Trigonal BaCa2CdSi2O8 from first principles

This crystal was derived from BaCa2MgSi2O8 (P-3m1) by replacing Mg by Cd.

Method
The geometry is from r2SCAN (VASP, 520 eV cutoff) under symmetry constraints. Single-point runs followed with the hybrid HSE06 (VASP). Values from PBEsol (VASP) and the machine-learned potential SevenNet-0 follow a separate relaxation.

Computing times, on virtual CPUs of a shared Intel Xeon server
Method | k-points | One run
r2SCAN (VASP) | 7×7×5 | not given
r2SCAN (GPAW) | 7×7×5 | 12 min on 8 CPUs
PBEsol (VASP) | 7×7×5 | not given
SCAN (GPAW) | 7×7×5 | 11 min on 8 CPUs
MGGAC (VASP) | 7×7×5 | not given
DD-PBE0 (VASP) | 4×4×3 | not given
HSE06 (VASP) | 4×4×3 | not given
HSE06+BSE (VASP) | 5×5×3 | not given
SevenNet-0 | n/a | under 1 s on 1 CPU
One run is the wall time to compute the 14-atom cell from scratch, at fixed geometry with those k-points, plus any analysis of its bands, orbitals and charges, which differs between methods. One run of DD-PBE0 (VASP) leaves out the run for its permittivity. The time of a method with +BSE in its name includes its semilocal bands and screening, but not the run whose gap it borrows.

A machine-learned potential finds that this structure, once disturbed, distorts and gains at least 67 meV per atom.

Structure
data_BaCa2CdSi2O8
_symmetry_space_group_name_H-M 'P-3m1'
_symmetry_Int_Tables_number 164
_cell_length_a 5.65
_cell_length_b 5.65
_cell_length_c 6.891
_cell_angle_alpha 90
_cell_angle_beta 90
_cell_angle_gamma 120
loop_
_atom_site_label
_atom_site_fract_x
_atom_site_fract_y
_atom_site_fract_z
O1 0.3333 0.6667 0.0238
O2 0.3618 0.1809 0.3064
Cd1 0 0 0.5
Si1 0.6667 0.3333 0.2096
Ca1 0.3333 0.6667 0.3423
Ba1 0 0 0

Ba has 6 O at 2.76 Å; Cd has 6 O at 2.22 Å; Si has 4 O at 1.61 to 1.63 Å.

Stability
At 0 K, SevenNet-0 finds it unstable, with imaginary vibration at the zone centre (down to 190i cm⁻¹).

Properties
Property | r2SCAN | HSE06 | PBEsol | SevenNet-0
Band gap (eV) | 4.74 | 5.69 | 3.96 | n/a
Formation energy (eV/atom) | −2.953 | n/a | −2.756 | −2.697
Volume per atom (Å³) | 13.61 | n/a | 13.48 | 14.06
Harmonic-mean electron mass (m_e) | 0.425 | n/a | 0.405 | n/a

In r2SCAN the gap is indirect; the valence edge is mainly O p; the conduction edge is mainly O s and Cd s. Excitons were added by the Bethe-Salpeter equation (HSE06+BSE, in VASP), on PBEsol bands moved rigidly to the gap of HSE06. The equation's k-mesh and limited bands can put its refractive index 5% off, or 10% near the absorption edge. HSE06's gap is often 1 to 3 eV too narrow in a wide-gap crystal, and about 1 eV in a thin film, which puts the excitons too low by as much, and an index up to 15% too high. In HSE06+BSE, the mean refractive index at 589 nm is 1.89.